Relaxed structures: NbB2

A uniaxial stress strained NbB2 along [0001]. Positive strain is tensile. The atoms and the rest of the lattice relaxed, so that the only stress is the imposed one.

NbB2 (P6/mmm), -1% uniaxial strain along [0001], relaxed in WC (Quantum ESPRESSO):
{"group": "P6/mmm", "cell": {"a": 3.102, "c": 3.269}, "sites": [["B", "2d", "1/3", "2/3", 0.5], ["Nb", "1a", 0, 0, 0]]}

NbB2 (P6/mmm), -1% uniaxial strain along [0001], relaxed in rev-vdW-DF2 (CP2K):
{"group": "P6/mmm", "cell": {"a": 3.111, "c": 3.314}, "sites": [["B", "2d", "1/3", "2/3", 0.5], ["Nb", "1a", 0, 0, 0]]}

NbB2 (P6/mmm), -0.5% uniaxial strain along [0001], relaxed in PBEsol (our DFT code):
{"group": "P6/mmm", "cell": {"a": 3.099, "c": 3.275}, "sites": [["B", "2d", "1/3", "2/3", 0.5], ["Nb", "1a", 0, 0, 0]]}

NbB2 (P6/mmm), -0.5% uniaxial strain along [0001], relaxed in WC (Quantum ESPRESSO):
{"group": "P6/mmm", "cell": {"a": 3.097, "c": 3.286}, "sites": [["B", "2d", "1/3", "2/3", 0.5], ["Nb", "1a", 0, 0, 0]]}

NbB2 (P6/mmm), -0.5% uniaxial strain along [0001], relaxed in r2SCAN (our DFT code):
{"group": "P6/mmm", "cell": {"a": 3.106, "c": 3.307}, "sites": [["B", "2d", "1/3", "2/3", 0.5], ["Nb", "1a", 0, 0, 0]]}

NbB2 (P6/mmm), -0.5% uniaxial strain along [0001], relaxed in rev-vdW-DF2 (CP2K):
{"group": "P6/mmm", "cell": {"a": 3.107, "c": 3.331}, "sites": [["B", "2d", "1/3", "2/3", 0.5], ["Nb", "1a", 0, 0, 0]]}

NbB2 (P6/mmm), +0.5% uniaxial strain along [0001], relaxed in PBEsol (our DFT code):
{"group": "P6/mmm", "cell": {"a": 3.091, "c": 3.308}, "sites": [["B", "2d", "1/3", "2/3", 0.5], ["Nb", "1a", 0, 0, 0]]}

NbB2 (P6/mmm), +0.5% uniaxial strain along [0001], relaxed in WC (Quantum ESPRESSO):
{"group": "P6/mmm", "cell": {"a": 3.089, "c": 3.319}, "sites": [["B", "2d", "1/3", "2/3", 0.5], ["Nb", "1a", 0, 0, 0]]}

NbB2 (P6/mmm), +0.5% uniaxial strain along [0001], relaxed in r2SCAN (our DFT code):
{"group": "P6/mmm", "cell": {"a": 3.098, "c": 3.34}, "sites": [["B", "2d", "1/3", "2/3", 0.5], ["Nb", "1a", 0, 0, 0]]}

NbB2 (P6/mmm), +0.5% uniaxial strain along [0001], relaxed in rev-vdW-DF2 (CP2K):
{"group": "P6/mmm", "cell": {"a": 3.099, "c": 3.365}, "sites": [["B", "2d", "1/3", "2/3", 0.5], ["Nb", "1a", 0, 0, 0]]}

NbB2 (P6/mmm), +1% uniaxial strain along [0001], relaxed in WC (Quantum ESPRESSO):
{"group": "P6/mmm", "cell": {"a": 3.085, "c": 3.335}, "sites": [["B", "2d", "1/3", "2/3", 0.5], ["Nb", "1a", 0, 0, 0]]}

NbB2 (P6/mmm), +1% uniaxial strain along [0001], relaxed in rev-vdW-DF2 (CP2K):
{"group": "P6/mmm", "cell": {"a": 3.094, "c": 3.381}, "sites": [["B", "2d", "1/3", "2/3", 0.5], ["Nb", "1a", 0, 0, 0]]}

NbB2 (P6/mmm), +1% uniaxial strain along [0001], other dimensions held, relaxed in PBEsol (our DFT code):
{"group": "P6/mmm", "cell": {"a": 3.094, "c": 3.324}, "sites": [["B", "2d", "1/3", "2/3", 0.5], ["Nb", "1a", 0, 0, 0]]}

NbB2 (P6/mmm), +1% uniaxial strain along [0001], other dimensions held, relaxed in WC (Quantum ESPRESSO):
{"group": "P6/mmm", "cell": {"a": 3.093, "c": 3.335}, "sites": [["B", "2d", "1/3", "2/3", 0.5], ["Nb", "1a", 0, 0, 0]]}

NbB2 (P6/mmm), +1% uniaxial strain along [0001], other dimensions held, relaxed in r2SCAN (our DFT code):
{"group": "P6/mmm", "cell": {"a": 3.102, "c": 3.357}, "sites": [["B", "2d", "1/3", "2/3", 0.5], ["Nb", "1a", 0, 0, 0]]}

NbB2 (P6/mmm), +1% uniaxial strain along [0001], other dimensions held, relaxed in rev-vdW-DF2 (CP2K):
{"group": "P6/mmm", "cell": {"a": 3.103, "c": 3.381}, "sites": [["B", "2d", "1/3", "2/3", 0.5], ["Nb", "1a", 0, 0, 0]]}
